Computed properties of LiAgIn2Se4 (Aem2)

LiAgIn2Se4 was built from LiAgGa2Se4 (I-4; itself a constructed crystal) by replacing Ga by In, then rearranging the In and Ag atoms into a pattern of space group Aem2.

We optimised the atoms and lattice with plane-wave r2SCAN in our DFT code, keeping the symmetry. We then ran the hybrid HSE06 (VASP) on the result. For comparison we relaxed it with PBEsol (our DFT code) and the machine-learned potential SevenNet-0.

Computing times, on virtual CPUs of a shared AMD EPYC server
Method | k-points | One run
r2SCAN (our DFT code) | 4×4×3 | 83 s on 2 CPUs
r2SCAN (VASP) | 4×4×3 | not given
PBEsol (our DFT code) | 4×4×3 | 95 s on 1 CPU
r2SCAN (our DFT code, second run) | 4×4×3 | 63 s on 2 CPUs
mTASK (VASP) | 4×4×3 | not given
sX-LDA (VASP) | 2×2×2 | not given
HSE06 (VASP) | 2×2×2 | not given
SevenNet-0 | n/a | under 1 s on 1 CPU
One run is the wall time to compute the 16-atom cell from scratch, at fixed geometry with those k-points, plus any analysis of its bands, orbitals and charges, which differs between methods.

Orthorhombic, Aem2 (No. 39), with a = 8.585 Å, b = 8.541 Å, c = 11.944 Å
Li 4c (0.243, 1/4, 0.7499)
In 4c (0.237, 1/4, 0.2502), 4b (1/2, 0, 0.4899)
Ag 4a (0, 0, 0.0082)
Se 4c (0.006, 1/4, 0.6333), 4c (0.502, 1/4, 0.1244), 8d (0.250, 0.004, 0.8721)

Li has 4 Se at 2.47 to 2.65 Å; In has 4 Se at 2.51 to 2.72 Å; Ag has 4 Se at 2.61 to 2.69 Å.

Property | Method and value
Band gap (eV) | r2SCAN gives 0.16, HSE06 gives 0.68, PBEsol gives 0.00
Formation energy (eV/atom) | r2SCAN gives −0.753, PBEsol gives −0.569, SevenNet-0 gives −0.624
Volume per atom (Å³) | r2SCAN gives 27.37, PBEsol gives 26.71, SevenNet-0 gives 28.23
Bulk modulus (GPa) | SevenNet-0 gives 32

The r2SCAN gap is so narrow that the bands may be crossed or inverted.

A sample of this composition has been made, with a cell that fits I-42d (Jomaa, 2023).

At 0 K, SevenNet-0 finds no imaginary vibration at the zone centre. In r2SCAN another ordering, of space group C2, lies 40 meV/atom lower.